Relaxed structures: Rb2LiGaF6

In Rb2LiGaF6, one Ga atom in 4 (site 2 of 2) was replaced by Al or Cd. All runs used one cell of 40 atoms, in which the atoms and the lattice relaxed.

Rb2LiGaF6 (R-3m), relaxed in r2SCAN:
{"group": "R-3m", "cell": {"a": 5.838, "c": 28.395}, "sites": [["F", "18h", 0.0215, 0.5108, 0.7047], ["F", "18h", 0.0372, 0.5186, 0.126], ["Ga", "3a", 0, 0, 0], ["Ga", "3b", 0, 0, 0.5], ["Li", "6c", 0, 0, 0.4039], ["Rb", "6c", 0, 0, 0.1275], ["Rb", "6c", 0, 0, 0.2833]]}

Rb2LiGaF6 (R-3m), relaxed in PBEsol:
{"group": "R-3m", "cell": {"a": 5.84, "c": 28.469}, "sites": [["F", "18h", 0.0209, 0.5105, 0.7049], ["F", "18h", 0.0359, 0.5179, 0.1259], ["Ga", "3a", 0, 0, 0], ["Ga", "3b", 0, 0, 0.5], ["Li", "6c", 0, 0, 0.4041], ["Rb", "6c", 0, 0, 0.1275], ["Rb", "6c", 0, 0, 0.2833]]}

Rb2LiGaF6 (R-3m), relaxed in r2SCAN+D4:
{"group": "R-3m", "cell": {"a": 5.819, "c": 28.316}, "sites": [["F", "18h", 0.0208, 0.5104, 0.7048], ["F", "18h", 0.0363, 0.5182, 0.1259], ["Ga", "3a", 0, 0, 0], ["Ga", "3b", 0, 0, 0.5], ["Li", "6c", 0, 0, 0.4038], ["Rb", "6c", 0, 0, 0.1275], ["Rb", "6c", 0, 0, 0.2834]]}

Rb2LiGaF6 (R-3m), relaxed in HSE06:
{"group": "R-3m", "cell": {"a": 5.899, "c": 28.669}, "sites": [["F", "18h", 0.024, 0.512, 0.7045], ["F", "18h", 0.0403, 0.5201, 0.1262], ["Ga", "3a", 0, 0, 0], ["Ga", "3b", 0, 0, 0.5], ["Li", "6c", 0, 0, 0.4037], ["Rb", "6c", 0, 0, 0.1276], ["Rb", "6c", 0, 0, 0.2827]]}

Rb2LiGaF6 (R-3m), relaxed in HISS:
{"group": "R-3m", "cell": {"a": 5.858, "c": 28.502}, "sites": [["F", "18h", 0.0239, 0.5119, 0.7045], ["F", "18h", 0.0397, 0.5198, 0.1263], ["Ga", "3a", 0, 0, 0], ["Ga", "3b", 0, 0, 0.5], ["Li", "6c", 0, 0, 0.4035], ["Rb", "6c", 0, 0, 0.1275], ["Rb", "6c", 0, 0, 0.2826]]}

Al substituting for Ga (site 2 of 2) in Rb2LiGaF6 (R-3m), 1 in 4, relaxed in r2SCAN:
{"group": "R-3m", "cell": {"a": 5.83, "c": 56.517}, "sites": [["Al", "3a", 0, 0, 0], ["F", "18h", 0.0211, 0.5105, 0.898], ["F", "18h", 0.0213, 0.5106, 0.3971], ["F", "18h", 0.0368, 0.5184, 0.1871], ["F", "18h", 0.0475, 0.5237, 0.686], ["Ga", "3b", 0, 0, 0.5], ["Ga", "6c", 0, 0, 0.2504], ["Li", "6c", 0, 0, 0.0474], ["Li", "6c", 0, 0, 0.4516], ["Rb", "6c", 0, 0, 0.108], ["Rb", "6c", 0, 0, 0.1864], ["Rb", "6c", 0, 0, 0.3141], ["Rb", "6c", 0, 0, 0.3907]]}

Al substituting for Ga (site 2 of 2) in Rb2LiGaF6 (R-3m), 1 in 4, relaxed in PBEsol:
{"group": "R-3m", "cell": {"a": 5.831, "c": 56.667}, "sites": [["Al", "3b", 0, 0, 0.5], ["F", "18h", 0.0205, 0.5102, 0.3979], ["F", "18h", 0.0207, 0.5103, 0.897], ["F", "18h", 0.0355, 0.5178, 0.6872], ["F", "18h", 0.0463, 0.5232, 0.186], ["Ga", "3a", 0, 0, 0], ["Ga", "6c", 0, 0, 0.2496], ["Li", "6c", 0, 0, 0.0482], ["Li", "6c", 0, 0, 0.4527], ["Rb", "6c", 0, 0, 0.1094], ["Rb", "6c", 0, 0, 0.1858], ["Rb", "6c", 0, 0, 0.3136], ["Rb", "6c", 0, 0, 0.392]]}

Al substituting for Ga (site 2 of 2) in Rb2LiGaF6 (R-3m), 1 in 4, relaxed in r2SCAN+D4:
{"group": "R-3m", "cell": {"a": 5.811, "c": 56.361}, "sites": [["Al", "3a", 0, 0, 0], ["F", "18h", 0.0204, 0.5102, 0.898], ["F", "18h", 0.0205, 0.5103, 0.3971], ["F", "18h", 0.036, 0.518, 0.1872], ["F", "18h", 0.0467, 0.5234, 0.686], ["Ga", "3b", 0, 0, 0.5], ["Ga", "6c", 0, 0, 0.2504], ["Li", "6c", 0, 0, 0.0474], ["Li", "6c", 0, 0, 0.4517], ["Rb", "6c", 0, 0, 0.108], ["Rb", "6c", 0, 0, 0.1864], ["Rb", "6c", 0, 0, 0.3141], ["Rb", "6c", 0, 0, 0.3907]]}

Al substituting for Ga (site 2 of 2) in Rb2LiGaF6 (R-3m), 1 in 4, relaxed in HSE06:
{"group": "R-3m", "cell": {"a": 5.89, "c": 57.052}, "sites": [["Al", "3b", 0, 0, 0.5], ["F", "18h", 0.0236, 0.5118, 0.3981], ["F", "18h", 0.0238, 0.5119, 0.8972], ["F", "18h", 0.0399, 0.52, 0.687], ["F", "18h", 0.0506, 0.5253, 0.1858], ["Ga", "3a", 0, 0, 0], ["Ga", "6c", 0, 0, 0.2496], ["Li", "6c", 0, 0, 0.0484], ["Li", "6c", 0, 0, 0.4527], ["Rb", "6c", 0, 0, 0.1096], ["Rb", "6c", 0, 0, 0.1858], ["Rb", "6c", 0, 0, 0.3137], ["Rb", "6c", 0, 0, 0.3917]]}

Al substituting for Ga (site 2 of 2) in Rb2LiGaF6 (R-3m), 1 in 4, relaxed in HISS:
{"group": "R-3m", "cell": {"a": 5.849, "c": 56.729}, "sites": [["Al", "3b", 0, 0, 0.5], ["F", "18h", 0.0234, 0.5117, 0.3981], ["F", "18h", 0.0237, 0.5118, 0.8972], ["F", "18h", 0.0393, 0.5196, 0.687], ["F", "18h", 0.0496, 0.5248, 0.1858], ["Ga", "3a", 0, 0, 0], ["Ga", "6c", 0, 0, 0.2496], ["Li", "6c", 0, 0, 0.0485], ["Li", "6c", 0, 0, 0.4526], ["Rb", "6c", 0, 0, 0.1096], ["Rb", "6c", 0, 0, 0.1858], ["Rb", "6c", 0, 0, 0.3136], ["Rb", "6c", 0, 0, 0.3916]]}

Cd substituting for Ga (site 2 of 2) in Rb2LiGaF6 (R-3m), 1 in 4, spin-polarized, relaxed in r2SCAN:
{"group": "R-3m", "cell": {"a": 5.846, "c": 57.835}, "sites": [["Cd", "3b", 0, 0, 0.5], ["F", "18h", 0.0149, 0.5074, 0.1903], ["F", "18h", 0.022, 0.511, 0.8994], ["F", "18h", 0.0222, 0.5111, 0.3964], ["F", "18h", 0.0376, 0.5188, 0.6867], ["Ga", "3a", 0, 0, 0], ["Ga", "6c", 0, 0, 0.2514], ["Li", "6c", 0, 0, 0.047], ["Li", "6c", 0, 0, 0.4501], ["Rb", "6c", 0, 0, 0.1051], ["Rb", "6c", 0, 0, 0.1882], ["Rb", "6c", 0, 0, 0.3141], ["Rb", "6c", 0, 0, 0.3906]]}

Cd substituting for Ga (site 2 of 2) in Rb2LiGaF6 (R-3m), 1 in 4, spin-polarized, relaxed in PBEsol:
{"group": "R-3m", "cell": {"a": 5.847, "c": 57.971}, "sites": [["Cd", "3a", 0, 0, 0], ["F", "18h", 0.0151, 0.5076, 0.6903], ["F", "18h", 0.0213, 0.5106, 0.3994], ["F", "18h", 0.0214, 0.5107, 0.8964], ["F", "18h", 0.0362, 0.5181, 0.1867], ["Ga", "3b", 0, 0, 0.5], ["Ga", "6c", 0, 0, 0.2486], ["Li", "6c", 0, 0, 0.0496], ["Li", "6c", 0, 0, 0.4531], ["Rb", "6c", 0, 0, 0.1093], ["Rb", "6c", 0, 0, 0.1859], ["Rb", "6c", 0, 0, 0.3117], ["Rb", "6c", 0, 0, 0.3948]]}

Cd substituting for Ga (site 2 of 2) in Rb2LiGaF6 (R-3m), 1 in 4, spin-polarized, relaxed in r2SCAN+D4:
{"group": "R-3m", "cell": {"a": 5.828, "c": 57.664}, "sites": [["Cd", "3b", 0, 0, 0.5], ["F", "18h", 0.0139, 0.5069, 0.1903], ["F", "18h", 0.0213, 0.5106, 0.8994], ["F", "18h", 0.0215, 0.5107, 0.3964], ["F", "18h", 0.0367, 0.5184, 0.6867], ["Ga", "3a", 0, 0, 0], ["Ga", "6c", 0, 0, 0.2514], ["Li", "6c", 0, 0, 0.0471], ["Li", "6c", 0, 0, 0.4501], ["Rb", "6c", 0, 0, 0.1051], ["Rb", "6c", 0, 0, 0.188], ["Rb", "6c", 0, 0, 0.3141], ["Rb", "6c", 0, 0, 0.3907]]}

Cd substituting for Ga (site 2 of 2) in Rb2LiGaF6 (R-3m), 1 in 4, spin-polarized, relaxed in HISS:
{"group": "R-3m", "cell": {"a": 5.869, "c": 58.038}, "sites": [["Cd", "3a", 0, 0, 0], ["F", "18h", 0.018, 0.509, 0.6901], ["F", "18h", 0.0244, 0.5122, 0.3996], ["F", "18h", 0.0245, 0.5123, 0.8966], ["F", "18h", 0.0402, 0.5201, 0.1865], ["Ga", "3b", 0, 0, 0.5], ["Ga", "6c", 0, 0, 0.2486], ["Li", "6c", 0, 0, 0.05], ["Li", "6c", 0, 0, 0.4528], ["Rb", "6c", 0, 0, 0.1097], ["Rb", "6c", 0, 0, 0.1859], ["Rb", "6c", 0, 0, 0.3116], ["Rb", "6c", 0, 0, 0.3944]]}
